Relaxed structures: CaRhGa3

One point defect at a time was put into CaRhGa3: Ga vacancy (8-fold site); Ga-on-Rh antisite. The perfect cell has 25 atoms. Its lattice was held, and the atoms relaxed.

CaRhGa3 (I4mm), relaxed in PBEsol:
{"group": "I4mm", "cell": {"a": 4.192, "c": 10.674}, "sites": [["Ca", "2a", 0, 0, 0.0019], ["Ga", "2a", 0, 0, 0.6002], ["Ga", "4b", 0, 0.5, 0.2542], ["Rh", "2a", 0, 0, 0.3749]]}

A neutral Ga vacancy (8-fold site) in CaRhGa3 (I4mm), 25-atom cell, relaxed in r2SCAN:
24
Lattice="2.1134 -6.3401 -5.3295 6.3401 2.1134 -5.3295 2.1134 -6.3401 5.3295" pbc="T T T"
Ga 6.34 -4.227 -8.058
Ga 8.437 -6.423 -7.885
Rh 8.152 -4.319 -6.35
Rh 4.528 -4.134 -6.35
Ca 6.403 -6.528 -5.351
Ca 6.278 -1.926 -5.351
Ga 8.508 -8.649 -4.6
Ga 4.227 -8.453 -4.238
Ga 4.91 -4.274 -3.729
Ga 7.77 -4.179 -3.729
Ga 8.472 -6.516 -2.727
Ga 4.208 -1.937 -2.727
Ga 6.356 -8.37 -2.555
Ga 1.987 -4.362 -2.586
Ga 4.521 -10.451 -2.386
Ga 3.933 -6.456 -2.386
Rh 6.261 -5.798 -1.855
Rh 6.419 -2.655 -1.855
Rh 2.113 -2.113 -1.443
Ca 4.052 -4.22 -0.108
Ca 0.174 -0.007 -0.108
Ca 4.227 -8.453 0.131
Ga 6.286 -6.144 0.729
Ga 4.353 -6.205 2.744

A neutral Ga vacancy (8-fold site) in CaRhGa3 (I4mm), 25-atom cell, relaxed in PBEsol:
24
Lattice="2.0958 -6.2873 -5.3371 6.2873 2.0958 -5.3371 2.0958 -6.2873 5.3371" pbc="T T T"
Ga 6.287 -4.192 -8.058
Ga 8.368 -6.389 -7.865
Rh 8.078 -4.289 -6.334
Rh 4.496 -4.094 -6.334
Ca 6.342 -6.474 -5.358
Ca 2.308 -6.276 -5.449
Ca 6.233 -1.91 -5.358
Ga 8.425 -8.609 -4.653
Ga 4.192 -8.383 -4.247
Ga 4.853 -4.244 -3.743
Ga 7.722 -4.139 -3.743
Ga 8.405 -6.484 -2.738
Ga 4.169 -1.899 -2.738
Ga 1.982 -4.335 -2.604
Ga 6.302 -8.281 -2.527
Ga 4.478 -10.342 -2.369
Ga 3.905 -6.424 -2.369
Rh 6.219 -5.699 -1.875
Rh 6.355 -2.684 -1.875
Rh 2.096 -2.096 -1.435
Ca 3.979 -4.203 -0.112
Ca 4.192 -8.383 0.154
Ga 6.245 -6.062 0.685
Ga 4.306 -6.144 2.733

A neutral Ga-on-Rh antisite in CaRhGa3 (I4mm), 25-atom cell, relaxed in r2SCAN:
{"group": "I4", "cell": {"a": 9.451, "c": 10.659}, "sites": [["Ca", "2a", 0, 0, 0.4062], ["Ca", "8c", 0.0991, 0.6981, 0.8968], ["Ga", "2a", 0, 0, 0.0123], ["Ga", "2a", 0, 0, 0.7828], ["Ga", "4b", 0, 0.5, 0.147], ["Ga", "8c", 0.0996, 0.2002, 0.1506], ["Ga", "8c", 0.1007, 0.7027, 0.3012], ["Ga", "8c", 0.102, 0.2041, 0.6432], ["Rh", "8c", 0.1018, 0.6973, 0.5276]]}

A neutral Ga-on-Rh antisite in CaRhGa3 (I4mm), 25-atom cell, relaxed in PBEsol:
{"group": "I4", "cell": {"a": 9.372, "c": 10.674}, "sites": [["Ca", "2a", 0, 0, 0.407], ["Ca", "8c", 0.0991, 0.6976, 0.8971], ["Ga", "2a", 0, 0, 0.011], ["Ga", "2a", 0, 0, 0.7828], ["Ga", "4b", 0, 0.5, 0.1476], ["Ga", "8c", 0.0991, 0.1999, 0.1508], ["Ga", "8c", 0.1008, 0.7029, 0.3018], ["Ga", "8c", 0.102, 0.2046, 0.643], ["Rh", "8c", 0.1021, 0.6969, 0.5267]]}
